Orthorhombic La2Lu3ZrGa4 from first principles

This crystal was built from LaSc2Ga2 (I4/mmm) by replacing Sc by Lu, then replacing 25% of the Lu by Zr in an ordered pattern.

How was it computed?
PBEsol: plane-wave DFT (our DFT code), gave the structure
HSE06: hybrid DFT (our DFT code), relaxed for itself
PET-OMAD-S: machine-learned potential, relaxed for itself
r2SCAN: meta-GGA DFT (our DFT code), relaxed for itself

Computing times, on virtual CPUs of a shared AMD EPYC server
Method | k-points | One run
PBEsol (our DFT code) | 5×5×5 | 77 s on 1 CPU
r2SCAN (our DFT code) | 5×5×5 | 70 s on 1 CPU
OFR2 (VASP) | 5×5×5 | not given
HSE06 (our DFT code) | 5×5×5 | 86 s on 8 CPUs
PET-OMAD-S | n/a | under 1 s on 1 CPU
One run is the wall time to compute the 10-atom cell from scratch, at fixed geometry with those k-points, plus any analysis of its bands, orbitals and charges, which differs between methods.

HSE06 tends to make a metal's bands too wide and its moments too large, so a GGA is often nearer to measurement. The density of states is a broadened average over interpolated bands, and can be 20% or more from the value at the Fermi level itself.

Where are the atoms?
data_La2Lu3ZrGa4
_symmetry_space_group_name_H-M 'C222'
_symmetry_Int_Tables_number 21
_cell_length_a 6.293
_cell_length_b 12.354
_cell_length_c 6.302
_cell_angle_alpha 90
_cell_angle_beta 90
_cell_angle_gamma 90
loop_
_atom_site_label
_atom_site_fract_x
_atom_site_fract_y
_atom_site_fract_z
Zr1 0 0 0.5
Lu1 0 0.5 0
Lu2 0 0.5 0.5
Lu3 0 0 0
Ga1 0.2416 0.1502 0.2581
La1 0.25 0.25 0.7493

What is known of its stability?
At 0 K, PBEsol finds no imaginary vibration at the zone centre, though PET-OMAD-S finds it unstable against strain. Its PBEsol energy of mixing from LaLu2Ga2 and LaZr2Ga2 in the I4/mmm structure is +18 meV/atom.

What does the calculation predict?
Property | PBEsol | HSE06 | PET-OMAD-S | r2SCAN
Formation energy (eV/atom) | −0.430 | −0.488 | −0.372 | −0.503
Volume per atom (Å³) | 24.50 | 25.92 | 24.88 | 25.45
Bulk modulus (GPa) | 67 | n/a | n/a | 65
Density of states within 0.4 eV of E_F (states/eV per atom) | 0.94 | 0.70 | n/a | 0.86
Shear modulus (GPa) | 36 | n/a | n/a | 36
Debye temperature from elasticity (K) | 243 | n/a | n/a | 245

It has no band gap in PBEsol. It has none in HSE06 either.